Relaxed structures: Si3C2Ge

Films of Si3C2Ge with (100) faces were cut to different thicknesses. Each has the bulk's composition, and bare surfaces. Indices refer to the conventional cell of the ordered crystal (C2). The in-plane lattice was held at the bulk's, and all atoms relaxed.

The (100) surface of Si3C2Ge (C2), 5.0 Å film, relaxed in PBEsol (GPAW):
12
Lattice="4.7232 0 0 0 6.7718 0 0 0 16.387" pbc="T T F"
Ge 3.324 5.198 5.809
Si 2.086 0.125 6.935
Si 2.086 3.499 6.936
C 2.843 1.812 7.36
C 0.649 0.069 8.194
Si 4.513 1.814 8.194
C 0.649 3.56 8.193
Si 4.212 5.2 8.194
C 2.843 1.817 9.027
Si 2.086 0.129 9.451
Si 2.086 3.504 9.452
Ge 3.324 5.203 10.578

The (100) surface of Si3C2Ge (C2), 9.9 Å film, relaxed in PBEsol (GPAW):
24
Lattice="4.7232 0 0 0 6.7718 0 0 0 21.3616" pbc="T T F"
Ge 3.249 5.203 5.848
C 3.032 1.796 6.856
Si 2.158 0.24 7.006
Si 2.152 3.362 6.952
Si 4.55 5.233 7.972
C 0.684 3.403 8.124
C 0.719 0.222 8.199
Si 4.274 1.787 8.197
Si 1.956 3.259 9.62
C 3.086 1.723 9.837
Ge 3.116 5.255 9.772
Si 1.725 0.327 9.865
C 0.724 0.334 11.524
Si 4.087 1.73 11.496
Ge 0.754 3.574 11.59
Si 4.317 5.57 11.741
Si 1.912 0.27 13.164
C 3.081 1.835 13.162
C 3.046 5.426 13.238
Si 2.188 3.596 13.39
Si 4.52 1.818 14.355
Si 4.514 5.467 14.409
C 0.67 0.261 14.505
Ge 0.887 3.626 15.513

The (100) surface of Si3C2Ge (C2), 14.9 Å film, relaxed in PBEsol (GPAW):
36
Lattice="4.7232 0 0 0 6.7718 0 0 0 26.3361" pbc="T T F"
Ge 3.261 5.216 5.837
C 3.043 1.793 6.857
Si 2.165 3.363 6.931
Si 2.165 0.238 7.016
Si 4.553 5.243 7.973
C 0.696 3.411 8.098
C 0.73 0.232 8.226
Si 4.287 1.792 8.196
Si 1.97 3.264 9.593
C 3.108 1.732 9.843
Ge 3.13 5.257 9.784
Si 1.754 0.331 9.886
Si 4.109 1.718 11.502
C 0.732 0.336 11.563
Ge 0.761 3.593 11.552
Si 4.33 5.583 11.74
C 3.118 1.759 13.131
Si 1.871 0.243 13.168
Si 2.408 3.629 13.168
C 3.118 5.498 13.205
Si 4.33 1.675 14.596
C 0.732 0.149 14.773
Ge 0.761 3.665 14.784
Si 4.109 5.54 14.834
Si 1.754 0.154 16.45
C 3.108 5.525 16.493
Ge 3.13 2.001 16.553
Si 1.97 3.993 16.743
C 0.73 0.253 18.111
Si 4.287 5.465 18.14
C 0.696 3.847 18.238
Si 4.553 2.015 18.363
Si 2.165 0.247 19.32
Si 2.165 3.894 19.405
C 3.043 5.465 19.479
Ge 3.261 2.041 20.499
